Crystal record: CsMnSnO4 (Pna21)

The starting structure is that of RbAlSiO4 (Pna21), with Al replaced by Mn, Si replaced by Sn, and Rb replaced by Cs.

Method
VASP relaxed the atoms and the lattice in PBE+U, with PBE PAW potentials (O, Mn_pv, Sn_d, Cs_sv), a 520 eV cutoff, Gaussian smearing of 0.05 eV, U = 3.9 eV on Mn d and 3×2×4 k-points along the computed cell's own vectors. r2SCAN was run once at that geometry, with no U, from the same starting spins. The spins are collinear and spin–orbit coupling is left out, so no moment has an orbital part. An atom's moment is the part within a sphere round it, so the atoms' moments needn't add up to the cell's. In a test, such moments on V to Ni lay typically 0.2 to 0.4 μB from measured ordered moments. In a test, a search of spin orders like the one below ended with antiparallel spins for three in four known antiferromagnets, and with parallel ones for seven in eight ferromagnets.

Computing times, on virtual CPUs of a shared server
Method | k-points | Work | Runs | Total CPU time
PBE+U (VASP) | 3×2×4 | 1 cell of 28 atoms, relaxed | 5 | 3.7 h
r2SCAN (VASP) | 3×2×4 | 1 cell of 28 atoms, fixed geometry | 1 | 2.1 h
A total includes any relaxation, mostly from another method's geometry, and further runs for band edges, spin states, other properties or references, whose cells and meshes can differ.

A machine-learned potential finds that the relaxed structure, once disturbed, distorts and gains about 13 meV per atom or more. The PBE+U formation energy is against the pure elements, each relaxed by the same method but with no U on Mn. It includes the fitted corrections of Wang et al. (2021) that the Materials Project uses: −0.687 eV for each O and −1.668 eV for each Mn. In a test on known compounds, such values lay typically 0.05 eV per atom from measured enthalpies, and over 0.18 in one case of ten. It doesn't show whether the crystal is stable against other compounds.

Results
Net spin moment of the 28-atom cell: PBE+U gives 16.00 μB, r2SCAN gives 16.00 μB
Formation energy: PBE+U gives −1.858 eV/atom
Volume: PBE+U gives 20.78 Å³ per atom

In PBE+U the state given has parallel spins, and a gap at the computed k-points. Its spins started with sizes of 5 μB on Mn. The crystal was first relaxed from a start with parallel spins, and two other patterns of signs were then tried at that geometry. The first state is the one given. The nearest other had antiparallel spins that cancel, and lay 3 meV per atom of Mn above it. So small a difference leaves the true order open. The relaxation kept the symmetry of the atoms and their starting spins. Any distortions of under 0.02 Å were then averaged out.

Structure
The crystal is orthorhombic, Pna21 (No. 33), with a = 9.297 Å, b = 10.518 Å, c = 5.949 Å. These and the sites are of the conventional cell, and the computed one has 28 atoms.

Element | Site | Position | Spin moment in PBE+U (μB) | Spin moment in r2SCAN (μB)
O | 4a | 0.2657, 0.2602, 0.1478 | 0.01 | 0.04
O | 4a | 0.2323, 0.4867, 0.7553 | −0.02 | 0.01
O | 4a | 0.2077, 0.5288, 0.2346 | 0.01 | 0.04
O | 4a | 0.0010, 0.8905, 0.4062 | 0.01 | 0.04
Mn | 4a | 0.3123, 0.4215, 0.0247 | 3.78 | 3.62
Sn | 4a | 0.2004, 0.0976, 0.0105 | 0.03 | 0.03
Cs | 4a | 0.0072, 0.3161, 0.4887 | 0.00 | 0.00